Relaxed structures: TiNb2AlC3

In TiNb2AlC3, every Al atom was replaced by Ga or Ta. Each began in the structure of TiNb2AlC3, and the atoms and the lattice relaxed within its symmetry.

TiNb2GaC3 (R3m), unstable to distortion according to a learned potential, relaxed in PBEsol:
{"group": "R3m", "cell": {"a": 3.158, "c": 28.99}, "sites": [["C", "3a", 0, 0, 0.2422], ["C", "3a", 0, 0, 0.7532], ["C", "3a", 0, 0, 0.9972], ["Ga", "3a", 0, 0, 0.625], ["Nb", "3a", 0, 0, 0.1259], ["Nb", "3a", 0, 0, 0.3759], ["Ti", "3a", 0, 0, 0.8806]]}

TiNb2TaC3 (R3m), relaxed in r2SCAN:
{"group": "R3m", "cell": {"a": 3.126, "c": 30.366}, "sites": [["C", "3a", 0, 0, 0.0005], ["C", "3a", 0, 0, 0.247], ["C", "3a", 0, 0, 0.7532], ["Nb", "3a", 0, 0, 0.6233], ["Nb", "3a", 0, 0, 0.8743], ["Ta", "3a", 0, 0, 0.3776], ["Ti", "3a", 0, 0, 0.124]]}

TiNb2TaC3 (R3m), relaxed in PBEsol:
{"group": "R3m", "cell": {"a": 3.105, "c": 30.15}, "sites": [["C", "3a", 0, 0, 0.2464], ["C", "3a", 0, 0, 0.7532], ["C", "3a", 0, 0, 0.9996], ["Nb", "3a", 0, 0, 0.1259], ["Nb", "3a", 0, 0, 0.3767], ["Ta", "3a", 0, 0, 0.6223], ["Ti", "3a", 0, 0, 0.8759]]}
